CrMnGe (P63/mmc)

CrMnGe was derived from CrCoGe (P63/mmc) by replacing Co by Mn.

How was it computed?
VASP relaxed the cell in PBEsol, with PBE PAW potentials (Cr_pv, Mn_pv, Ge_d), a 500 eV cutoff, Gaussian smearing of 0.1 eV. That geometry also served for PBEsol+SOC (VASP). A copy was also relaxed with r2SCAN (GPAW).

Computing times, on virtual CPUs of a shared Intel Xeon server
Method | k-points | One run
PBEsol (VASP) | 10×10×7 | not given
PBEsol+SOC (VASP) | 10×10×7 | not given
r2SCAN (GPAW) | 10×10×7 | 4.9 min on 8 CPUs
PBEsol+DMFT (w2dynamics) | 16×16×12 | not given
One run is the wall time to compute the 6-atom cell from scratch, at fixed geometry with those k-points, plus any analysis of its bands, orbitals and charges, which differs between methods. DMFT's k-points and times are for primitive cells, which can have fewer atoms, and one run covers its bands and all the iterations of its loop.

The formation energy's elemental references include antiferromagnetic fcc Mn. The anisotropy is the energy with the spins across an axis, as a mean over such directions, less that with them along it. Here that axis is the crystal's main axis of symmetry. It is the spin-orbit part alone, with no dipolar or shape energy, for a perfectly ordered crystal at 0 K, from the magnetic force theorem on a finer k-mesh than the one listed (in the first method, 18×18×14). In tests on 17 metals, PBEsol gave the measured sign for 16, but came within a factor of two for only 10. Bulk CrMnGe was computed with parallel spins. At its relaxed geometry under PBEsol, the lower of two antiparallel starts ends within 15 meV per magnetic atom, so the true order is left open.

Where are the atoms?
The crystal is hexagonal, P63/mmc (No. 194), with a = 4.147 Å, c = 4.783 Å. Its sites are Cr 2a (0, 0, 0); Mn 2c (1/3, 2/3, 1/4); Ge 2d (2/3, 1/3, 1/4).

What does the calculation predict?
Property | Method and value
Formation energy (eV/atom) | PBEsol gives 0.025
Spin moment per atom (μB) | PBEsol gives 0.28, PBEsol+SOC gives 0.21, r2SCAN gives 1.68
Volume per atom (Å³) | PBEsol gives 11.88
Magnetocrystalline anisotropy (positive for an easy axis), in meV/atom | PBEsol gives 0.015

It has no band gap in PBEsol, and the states at the Fermi level are mainly Mn d and Cr d. With 13×13×9 k-points in place of 10×10×7, PBEsol gives a spin moment per atom of 0.32 μB. Dynamical mean-field theory (PBEsol+DMFT in w2dynamics; U = 4.5 eV and J = 0.7 eV on Cr d; U = 6 eV and J = 0.76 eV on Mn d) describes the paramagnet at 600 K. Such results depend on U and J. The paramagnet is a metal whose quasiparticles are damped, so its mass enhancement is rough. It has a mass enhancement of 2.1 and unscreened d moments of up to 1.1 μB.

What is known of its stability?
In PBEsol it is unstable against its elements.